Relaxed structures: Cd2Sn2P3Sb

In Cd2Sn2P3Sb, every Sn atom was replaced by Si, Ge or Pb. Each began in the structure of Cd2Sn2P3Sb, and the atoms and the lattice relaxed within its symmetry.

Cd2Sn2P3Sb (C2), relaxed in r2SCAN+rVV10 (our DFT code):
{"group": "C2", "cell": {"a": 13.27, "b": 6.032, "c": 6.096, "beta": 116.65}, "sites": [["Cd", "4c", 0.1359, 0.001, 0.8632], ["P", "2b", 0, 0.7682, 0.5], ["P", "4c", 0.2495, 0.775, 0.2608], ["Sb", "2a", 0, 0.2612, 0], ["Sn", "4c", 0.1286, 0.5342, 0.3907]]}

Cd2Si2P3Sb (C2), relaxed in PBEsol (our DFT code):
{"group": "C2", "cell": {"a": 12.16, "b": 5.76, "c": 5.867, "beta": 117.2}, "sites": [["Cd", "4c", 0.1354, 0.9971, 0.8648], ["P", "2b", 0, 0.7339, 0.5], ["P", "4c", 0.2494, 0.7763, 0.2939], ["Sb", "2a", 0, 0.299, 0], ["Si", "4c", 0.1315, 0.5351, 0.3971]]}

Cd2Si2P3Sb (C2), relaxed in r2SCAN+rVV10 (our DFT code):
{"group": "C2", "cell": {"a": 12.133, "b": 5.789, "c": 5.904, "beta": 117.42}, "sites": [["Cd", "4c", 0.1351, 0.9973, 0.8655], ["P", "2b", 0, 0.7312, 0.5], ["P", "4c", 0.2495, 0.7762, 0.297], ["Sb", "2a", 0, 0.3017, 0], ["Si", "4c", 0.1316, 0.5349, 0.3973]]}

Cd2Si2P3Sb (C2), relaxed in HSE06 (our DFT code):
{"group": "C2", "cell": {"a": 12.171, "b": 5.808, "c": 5.92, "beta": 117.36}, "sites": [["Cd", "4c", 0.1342, 0.9977, 0.865], ["P", "2b", 0, 0.7297, 0.5], ["P", "4c", 0.2495, 0.776, 0.2977], ["Sb", "2a", 0, 0.3038, 0], ["Si", "4c", 0.1318, 0.5344, 0.3974]]}

Cd2Si2P3Sb (C2), relaxed in LDA (CP2K):
{"group": "C2", "cell": {"a": 12.101, "b": 5.714, "c": 5.821, "beta": 117.14}, "sites": [["Cd", "4c", 0.1345, 0.9984, 0.8655], ["P", "2b", 0, 0.7334, 0.5], ["P", "4c", 0.2495, 0.7758, 0.294], ["Sb", "2a", 0, 0.2989, 0], ["Si", "4c", 0.1314, 0.5346, 0.397]]}

Cd2Ge2P3Sb (C2), relaxed in PBEsol (our DFT code):
{"group": "C2", "cell": {"a": 12.521, "b": 5.827, "c": 5.923, "beta": 116.93}, "sites": [["Cd", "4c", 0.1361, 0.998, 0.8648], ["Ge", "4c", 0.1299, 0.5347, 0.3946], ["P", "2b", 0, 0.7475, 0.5], ["P", "4c", 0.2494, 0.7754, 0.2822], ["Sb", "2a", 0, 0.2861, 0]]}

Cd2Ge2P3Sb (C2), relaxed in r2SCAN+rVV10 (our DFT code):
{"group": "C2", "cell": {"a": 12.487, "b": 5.851, "c": 5.952, "beta": 117.11}, "sites": [["Cd", "4c", 0.1359, 0.9982, 0.8653], ["Ge", "4c", 0.13, 0.5346, 0.3947], ["P", "2b", 0, 0.7443, 0.5], ["P", "4c", 0.2495, 0.7754, 0.2855], ["Sb", "2a", 0, 0.2893, 0]]}

Cd2Ge2P3Sb (C2), relaxed in HSE06 (our DFT code):
{"group": "C2", "cell": {"a": 12.538, "b": 5.877, "c": 5.974, "beta": 117.07}, "sites": [["Cd", "4c", 0.1348, 0.9987, 0.8648], ["Ge", "4c", 0.1304, 0.5341, 0.395], ["P", "2b", 0, 0.7426, 0.5], ["P", "4c", 0.2495, 0.7751, 0.2861], ["Sb", "2a", 0, 0.2914, 0]]}

Cd2Ge2P3Sb (C2), relaxed in LDA (CP2K):
{"group": "C2", "cell": {"a": 12.415, "b": 5.776, "c": 5.87, "beta": 116.9}, "sites": [["Cd", "4c", 0.1351, 0.9991, 0.8656], ["Ge", "4c", 0.1299, 0.5342, 0.3945], ["P", "2b", 0, 0.7456, 0.5], ["P", "4c", 0.2495, 0.7749, 0.2833], ["Sb", "2a", 0, 0.2876, 0]]}

Cd2Pb2P3Sb (C2), relaxed in r2SCAN+rVV10 (our DFT code):
{"group": "C2", "cell": {"a": 13.658, "b": 6.102, "c": 6.169, "beta": 116.5}, "sites": [["Cd", "4c", 0.1374, 0.0016, 0.8618], ["P", "2b", 0, 0.7828, 0.5], ["P", "4c", 0.2496, 0.7758, 0.2485], ["Pb", "4c", 0.1268, 0.5342, 0.3863], ["Sb", "2a", 0, 0.2439, 0]]}

Cd2Pb2P3Sb (C2), relaxed in HSE06 (our DFT code):
{"group": "C2", "cell": {"a": 13.671, "b": 6.135, "c": 6.194, "beta": 116.49}, "sites": [["Cd", "4c", 0.1363, 0.0018, 0.8625], ["P", "2b", 0, 0.7789, 0.5], ["P", "4c", 0.2496, 0.7749, 0.2512], ["Pb", "4c", 0.1275, 0.5339, 0.3878], ["Sb", "2a", 0, 0.2497, 0]]}

Cd2Pb2P3Sb (C2), relaxed in LDA (CP2K):
{"group": "C2", "cell": {"a": 13.415, "b": 6.02, "c": 6.072, "beta": 116.46}, "sites": [["Cd", "4c", 0.1356, 0.0025, 0.863], ["P", "2b", 0, 0.7795, 0.5], ["P", "4c", 0.2497, 0.7747, 0.2496], ["Pb", "4c", 0.1275, 0.5335, 0.3876], ["Sb", "2a", 0, 0.2489, 0]]}

Cd2Pb2P3Sb (C2), held on the lattice of Cd2Sn2P3Sb, relaxed in r2SCAN (our DFT code):
{"group": "C2", "cell": {"a": 13.327, "b": 6.061, "c": 6.122, "beta": 116.64}, "sites": [["Cd", "4c", 0.1384, 0.0008, 0.861], ["P", "2b", 0, 0.7831, 0.5], ["P", "4c", 0.2495, 0.7779, 0.2489], ["Pb", "4c", 0.1263, 0.5337, 0.3845], ["Sb", "2a", 0, 0.242, 0]]}

Cd2Pb2P3Sb (C2), held on the lattice of Cd2Sn2P3Sb, relaxed in PBEsol (our DFT code):
{"group": "C2", "cell": {"a": 13.273, "b": 6.012, "c": 6.073, "beta": 116.59}, "sites": [["Cd", "4c", 0.1392, 0.0013, 0.8581], ["P", "2b", 0, 0.7849, 0.5], ["P", "4c", 0.249, 0.7803, 0.2462], ["Pb", "4c", 0.1258, 0.5334, 0.382], ["Sb", "2a", 0, 0.2349, 0]]}

Cd2Pb2P3Sb (C2), held on the lattice of Cd2Sn2P3Sb, relaxed in r2SCAN+rVV10 (our DFT code):
{"group": "C2", "cell": {"a": 13.269, "b": 6.032, "c": 6.096, "beta": 116.65}, "sites": [["Cd", "4c", 0.1391, 0.001, 0.8595], ["P", "2b", 0, 0.7828, 0.5], ["P", "4c", 0.2493, 0.7796, 0.2489], ["Pb", "4c", 0.1259, 0.5335, 0.3826], ["Sb", "2a", 0, 0.2389, 0]]}

Cd2Pb2P3Sb (C2), held on the lattice of Cd2Sn2P3Sb, relaxed in HSE06 (our DFT code):
{"group": "C2", "cell": {"a": 13.304, "b": 6.06, "c": 6.122, "beta": 116.64}, "sites": [["Cd", "4c", 0.1377, 0.0011, 0.8618], ["P", "2b", 0, 0.7802, 0.5], ["P", "4c", 0.2495, 0.7771, 0.2513], ["Pb", "4c", 0.1268, 0.5335, 0.3858], ["Sb", "2a", 0, 0.2463, 0]]}

Cd2Pb2P3Sb (C2), held on the lattice of Cd2Sn2P3Sb, relaxed in LDA (CP2K):
{"group": "C2", "cell": {"a": 13.133, "b": 5.962, "c": 6.015, "beta": 116.58}, "sites": [["Cd", "4c", 0.1365, 0.0018, 0.8621], ["P", "2b", 0, 0.7798, 0.5], ["P", "4c", 0.2496, 0.7766, 0.25], ["Pb", "4c", 0.127, 0.5333, 0.3859], ["Sb", "2a", 0, 0.2469, 0]]}
